Relaxed structures: TiFeNiAl

One point defect at a time was put into TiFeNiAl: Al vacancy; Fe-on-Ti antisite; Ni vacancy. The perfect cell has 32 atoms. Its lattice was held, and the atoms relaxed.

TiFeNiAl (F-43m), spin-polarized, relaxed in r2SCAN+rVV10:
{"group": "F-43m", "cell": {"a": 5.823}, "sites": [["Al", "4b", 0, 0, 0.5], ["Fe", "4d", 0.25, 0.25, 0.75], ["Ni", "4c", 0.25, 0.25, 0.25], ["Ti", "4a", 0, 0, 0]]}

A neutral Al vacancy in TiFeNiAl (F-43m), 32-atom cell, spin-polarized, relaxed in r2SCAN:
{"group": "F-43m", "cell": {"a": 11.677}, "sites": [["Al", "4c", 0.25, 0.25, 0.25], ["Al", "24f", 0, 0, 0.2501], ["Fe", "16e", 0.1253, 0.1253, 0.1253], ["Fe", "16e", 0.1262, 0.1262, 0.6262], ["Ni", "16e", 0.1248, 0.1248, 0.8752], ["Ni", "16e", 0.1258, 0.1258, 0.3742], ["Ti", "4a", 0, 0, 0], ["Ti", "4b", 0, 0, 0.5], ["Ti", "24g", 0.0031, 0.25, 0.75]]}

A neutral Al vacancy in TiFeNiAl (F-43m), 32-atom cell, spin-polarized, relaxed in PBEsol:
{"group": "F-43m", "cell": {"a": 11.574}, "sites": [["Al", "4c", 0.25, 0.25, 0.25], ["Al", "24f", 0, 0, 0.2503], ["Fe", "16e", 0.1252, 0.1252, 0.1252], ["Fe", "16e", 0.1265, 0.1265, 0.6265], ["Ni", "16e", 0.1258, 0.1258, 0.8742], ["Ni", "16e", 0.1259, 0.1259, 0.3741], ["Ti", "4a", 0, 0, 0], ["Ti", "4b", 0, 0, 0.5], ["Ti", "24g", 0.0032, 0.25, 0.75]]}

A neutral Al vacancy in TiFeNiAl (F-43m), 32-atom cell, spin-polarized, relaxed in r2SCAN+rVV10:
{"group": "F-43m", "cell": {"a": 11.646}, "sites": [["Al", "4c", 0.25, 0.25, 0.25], ["Al", "24f", 0, 0, 0.2502], ["Fe", "16e", 0.1253, 0.1253, 0.1253], ["Fe", "16e", 0.1263, 0.1263, 0.6263], ["Ni", "16e", 0.125, 0.125, 0.875], ["Ni", "16e", 0.1258, 0.1258, 0.3742], ["Ti", "4a", 0, 0, 0], ["Ti", "4b", 0, 0, 0.5], ["Ti", "24g", 0.0032, 0.25, 0.75]]}

A neutral Fe-on-Ti antisite in TiFeNiAl (F-43m), 32-atom cell, spin-polarized, relaxed in r2SCAN:
{"group": "F-43m", "cell": {"a": 11.677}, "sites": [["Al", "4c", 0.25, 0.25, 0.25], ["Al", "4d", 0.25, 0.25, 0.75], ["Al", "24f", 0, 0, 0.2493], ["Fe", "4a", 0, 0, 0], ["Fe", "16e", 0.1224, 0.1224, 0.1224], ["Fe", "16e", 0.1247, 0.1247, 0.6247], ["Ni", "16e", 0.1242, 0.1242, 0.3758], ["Ni", "16e", 0.1244, 0.1244, 0.8756], ["Ti", "4b", 0, 0, 0.5], ["Ti", "24g", 0.0002, 0.25, 0.75]]}

A neutral Fe-on-Ti antisite in TiFeNiAl (F-43m), 32-atom cell, spin-polarized, relaxed in PBEsol:
{"group": "F-43m", "cell": {"a": 11.574}, "sites": [["Al", "4c", 0.25, 0.25, 0.25], ["Al", "4d", 0.25, 0.25, 0.75], ["Al", "24f", 0, 0, 0.2486], ["Fe", "4a", 0, 0, 0], ["Fe", "16e", 0.1222, 0.1222, 0.1222], ["Fe", "16e", 0.1242, 0.1242, 0.6242], ["Ni", "16e", 0.1247, 0.1247, 0.3753], ["Ni", "16e", 0.1248, 0.1248, 0.8752], ["Ti", "4b", 0, 0, 0.5], ["Ti", "24g", 0.0004, 0.25, 0.75]]}

A neutral Fe-on-Ti antisite in TiFeNiAl (F-43m), 32-atom cell, spin-polarized, relaxed in r2SCAN+rVV10:
{"group": "F-43m", "cell": {"a": 11.646}, "sites": [["Al", "4c", 0.25, 0.25, 0.25], ["Al", "4d", 0.25, 0.25, 0.75], ["Al", "24f", 0, 0, 0.2493], ["Fe", "4a", 0, 0, 0], ["Fe", "16e", 0.1224, 0.1224, 0.1224], ["Fe", "16e", 0.1247, 0.1247, 0.6247], ["Ni", "16e", 0.1241, 0.1241, 0.3759], ["Ni", "16e", 0.1244, 0.1244, 0.8756], ["Ti", "4b", 0, 0, 0.5], ["Ti", "24g", 0.0001, 0.25, 0.75]]}

A neutral Ni vacancy in TiFeNiAl (F-43m), 32-atom cell, spin-polarized, relaxed in r2SCAN:
{"group": "F-43m", "cell": {"a": 11.677}, "sites": [["Al", "16e", 0.1244, 0.1244, 0.8756], ["Al", "16e", 0.1264, 0.1264, 0.3736], ["Fe", "4c", 0.25, 0.25, 0.25], ["Fe", "4d", 0.25, 0.25, 0.75], ["Fe", "24f", 0, 0, 0.2537], ["Ni", "4b", 0, 0, 0.5], ["Ni", "24g", 0.0002, 0.25, 0.25], ["Ti", "16e", 0.1164, 0.1164, 0.1164], ["Ti", "16e", 0.1251, 0.1251, 0.6251]]}

A neutral Ni vacancy in TiFeNiAl (F-43m), 32-atom cell, spin-polarized, relaxed in PBEsol:
{"group": "F-43m", "cell": {"a": 11.574}, "sites": [["Al", "16e", 0.1238, 0.1238, 0.8762], ["Al", "16e", 0.1265, 0.1265, 0.3735], ["Fe", "4c", 0.25, 0.25, 0.25], ["Fe", "4d", 0.25, 0.25, 0.75], ["Fe", "24f", 0, 0, 0.2536], ["Ni", "4b", 0, 0, 0.5], ["Ni", "24g", 0.0006, 0.25, 0.25], ["Ti", "16e", 0.1162, 0.1162, 0.1162], ["Ti", "16e", 0.1251, 0.1251, 0.6251]]}

A neutral Ni vacancy in TiFeNiAl (F-43m), 32-atom cell, spin-polarized, relaxed in r2SCAN+rVV10:
{"group": "F-43m", "cell": {"a": 11.646}, "sites": [["Al", "16e", 0.1243, 0.1243, 0.8757], ["Al", "16e", 0.1264, 0.1264, 0.3736], ["Fe", "4c", 0.25, 0.25, 0.25], ["Fe", "4d", 0.25, 0.25, 0.75], ["Fe", "24f", 0, 0, 0.2537], ["Ni", "4b", 0, 0, 0.5], ["Ni", "24g", 0.0002, 0.25, 0.25], ["Ti", "16e", 0.1163, 0.1163, 0.1163], ["Ti", "16e", 0.1252, 0.1252, 0.6252]]}
